Relaxed structures: HfTiNb2N4

In HfTiNb2N4, every Ti atom was replaced by V or Zr. Each began in the structure of HfTiNb2N4, and the atoms and the lattice relaxed within its symmetry.

HfZrNb2N4 (P2/m), held on the lattice of HfTiNb2N4, relaxed in PBEsol (VASP):
{"group": "P2/m", "cell": {"a": 5.327, "b": 3.086, "c": 5.38, "beta": 109.34}, "sites": [["Hf", "1g", 0.5, 0, 0.5], ["N", "2m", 0.255, 0, 0.7523], ["N", "2n", 0.2545, 0.5, 0.2509], ["Nb", "1a", 0, 0, 0], ["Nb", "1e", 0.5, 0.5, 0], ["Zr", "1f", 0, 0.5, 0.5]]}
